Relaxed structures: Cd3MnAs2I2

A uniaxial stress strained Cd3MnAs2I2 along [1-100]. Positive strain is tensile. Indices refer to the conventional cell of the ordered crystal (P3m1). The atoms and the rest of the lattice relaxed, so that the only stress is the imposed one.

Cd3MnAs2I2 (P3m1), -1% uniaxial strain along [1-100], spin-polarized, relaxed in PBEsol (VASP):
{"group": "Cm", "cell": {"a": 7.649, "b": 4.488, "c": 14.837, "beta": 90.01}, "sites": [["As", "2a", 0.4972, 0.5, 0.9409], ["As", "2a", 0.498, 0.5, 0.4563], ["Cd", "2a", 0.0001, 0, 0.2851], ["Cd", "2a", 0.3333, 0, 0.9511], ["Cd", "2a", 0.334, 0, 0.4629], ["I", "2a", 0.3349, 0, 0.1821], ["I", "2a", 0.3354, 0, 0.6942], ["Mn", "2a", 0.0002, 0, 0.7793]]}

Cd3MnAs2I2 (P3m1), +1% uniaxial strain along [1-100], spin-polarized, relaxed in PBEsol (VASP):
{"group": "Cm", "cell": {"a": 7.804, "b": 4.434, "c": 14.798, "beta": 90.02}, "sites": [["As", "2a", 0.4975, 0.5, 0.9411], ["As", "2a", 0.4981, 0.5, 0.4566], ["Cd", "2a", 0, 0, 0.2849], ["Cd", "2a", 0.1669, 0.5, 0.9509], ["Cd", "2a", 0.1673, 0.5, 0.4626], ["I", "2a", 0.1681, 0.5, 0.1823], ["I", "2a", 0.1685, 0.5, 0.6944], ["Mn", "2a", 0.0001, 0, 0.7791]]}

Cd3MnAs2I2 (P3m1), +2% uniaxial strain along [1-100], spin-polarized, relaxed in PBEsol (VASP):
{"group": "Cm", "cell": {"a": 7.881, "b": 4.408, "c": 14.776, "beta": 90.02}, "sites": [["As", "2a", 0.4951, 0.5, 0.9413], ["As", "2a", 0.4962, 0.5, 0.4567], ["Cd", "2a", 0.0002, 0, 0.2847], ["Cd", "2a", 0.1669, 0.5, 0.9507], ["Cd", "2a", 0.1678, 0.5, 0.4627], ["I", "2a", 0.1698, 0.5, 0.1824], ["I", "2a", 0.1704, 0.5, 0.6945], ["Mn", "2a", 0.0003, 0, 0.779]]}

Cd3MnAs2I2 (P3m1), +2% uniaxial strain along [1-100], other dimensions held, spin-polarized, relaxed in PBEsol (VASP):
{"group": "Cm", "cell": {"a": 7.881, "b": 4.461, "c": 14.817, "beta": 90.0}, "sites": [["As", "2a", 0.4966, 0.5, 0.9411], ["As", "2a", 0.4975, 0.5, 0.4564], ["Cd", "2a", 0.0005, 0, 0.2848], ["Cd", "2a", 0.1665, 0.5, 0.9501], ["Cd", "2a", 0.1671, 0.5, 0.4619], ["I", "2a", 0.1688, 0.5, 0.1832], ["I", "2a", 0.1693, 0.5, 0.6953], ["Mn", "2a", 0.0006, 0, 0.7791]]}
